Relaxed structures: HfZr2TiN4

In HfZr2TiN4, every Ti atom was replaced by V, Nb or Mo. Each began in the structure of HfZr2TiN4, and the atoms and the lattice relaxed within its symmetry.

HfZr2TiN4 (Pmmm), relaxed in PBEsol (our DFT code):
{"group": "Pmmm", "cell": {"a": 3.164, "b": 4.469, "c": 6.314}, "sites": [["Hf", "1b", 0.5, 0, 0], ["N", "1f", 0.5, 0.5, 0], ["N", "1h", 0.5, 0.5, 0.5], ["N", "2q", 0, 0, 0.2546], ["Ti", "1d", 0.5, 0, 0.5], ["Zr", "2r", 0, 0.5, 0.2561]]}

HfZr2TiN4 (Pmmm), relaxed in BEEF-vdW (VASP):
{"group": "Pmmm", "cell": {"a": 3.203, "b": 4.515, "c": 6.383}, "sites": [["Hf", "1b", 0.5, 0, 0], ["N", "1f", 0.5, 0.5, 0], ["N", "1h", 0.5, 0.5, 0.5], ["N", "2q", 0, 0, 0.2507], ["Ti", "1d", 0.5, 0, 0.5], ["Zr", "2r", 0, 0.5, 0.2575]]}

HfZr2VN4 (Pmmm), spin-polarized, relaxed in PBEsol (our DFT code):
{"group": "Pmmm", "cell": {"a": 3.152, "b": 4.466, "c": 6.269}, "sites": [["Hf", "1b", 0.5, 0, 0], ["N", "1f", 0.5, 0.5, 0], ["N", "1h", 0.5, 0.5, 0.5], ["N", "2q", 0, 0, 0.2549], ["V", "1d", 0.5, 0, 0.5], ["Zr", "2r", 0, 0.5, 0.2584]]}

HfZr2VN4 (Pmmm), spin-polarized, relaxed in BEEF-vdW (VASP) (doubtful):
{"group": "Pmmm", "cell": {"a": 3.19, "b": 4.5, "c": 6.344}, "sites": [["Hf", "1b", 0.5, 0, 0], ["N", "1f", 0.5, 0.5, 0], ["N", "1h", 0.5, 0.5, 0.5], ["N", "2q", 0, 0, 0.2487], ["V", "1d", 0.5, 0, 0.5], ["Zr", "2r", 0, 0.5, 0.2612]]}

HfZr2NbN4 (Pmmm), relaxed in PBEsol (our DFT code):
{"group": "Pmmm", "cell": {"a": 3.177, "b": 4.5, "c": 6.364}, "sites": [["Hf", "1b", 0.5, 0, 0], ["N", "1f", 0.5, 0.5, 0], ["N", "1h", 0.5, 0.5, 0.5], ["N", "2q", 0, 0, 0.2454], ["Nb", "1d", 0.5, 0, 0.5], ["Zr", "2r", 0, 0.5, 0.2558]]}

HfZr2NbN4 (Pmmm), relaxed in BEEF-vdW (VASP):
{"group": "Pmmm", "cell": {"a": 3.21, "b": 4.547, "c": 6.441}, "sites": [["Hf", "1b", 0.5, 0, 0], ["N", "1f", 0.5, 0.5, 0], ["N", "1h", 0.5, 0.5, 0.5], ["N", "2q", 0, 0, 0.2413], ["Nb", "1d", 0.5, 0, 0.5], ["Zr", "2r", 0, 0.5, 0.2576]]}

HfZr2MoN4 (Pmmm), unstable to distortion according to a learned potential, relaxed in PBEsol (our DFT code):
{"group": "Pmmm", "cell": {"a": 3.154, "b": 4.494, "c": 6.333}, "sites": [["Hf", "1b", 0.5, 0, 0], ["Mo", "1d", 0.5, 0, 0.5], ["N", "1f", 0.5, 0.5, 0], ["N", "1h", 0.5, 0.5, 0.5], ["N", "2q", 0, 0, 0.2461], ["Zr", "2r", 0, 0.5, 0.2581]]}

HfZr2MoN4 (Pmmm), unstable to distortion according to a learned potential, relaxed in BEEF-vdW (VASP):
{"group": "Pmmm", "cell": {"a": 3.192, "b": 4.548, "c": 6.41}, "sites": [["Hf", "1b", 0.5, 0, 0], ["Mo", "1d", 0.5, 0, 0.5], ["N", "1f", 0.5, 0.5, 0], ["N", "1h", 0.5, 0.5, 0.5], ["N", "2q", 0, 0, 0.2404], ["Zr", "2r", 0, 0.5, 0.2609]]}

HfZr2VN4 (Pmmm), held on the lattice of HfZr2TiN4, spin-polarized, relaxed in PBEsol (our DFT code):
{"group": "Pmmm", "cell": {"a": 3.164, "b": 4.469, "c": 6.314}, "sites": [["Hf", "1b", 0.5, 0, 0], ["N", "1f", 0.5, 0.5, 0], ["N", "1h", 0.5, 0.5, 0.5], ["N", "2q", 0, 0, 0.2542], ["V", "1d", 0.5, 0, 0.5], ["Zr", "2r", 0, 0.5, 0.2587]]}

HfZr2VN4 (Pmmm), held on the lattice of HfZr2TiN4, spin-polarized, relaxed in BEEF-vdW (VASP) (doubtful):
{"group": "Pmmm", "cell": {"a": 3.203, "b": 4.515, "c": 6.383}, "sites": [["Hf", "1b", 0.5, 0, 0], ["N", "1f", 0.5, 0.5, 0], ["N", "1h", 0.5, 0.5, 0.5], ["N", "2q", 0, 0, 0.2473], ["V", "1d", 0.5, 0, 0.5], ["Zr", "2r", 0, 0.5, 0.262]]}
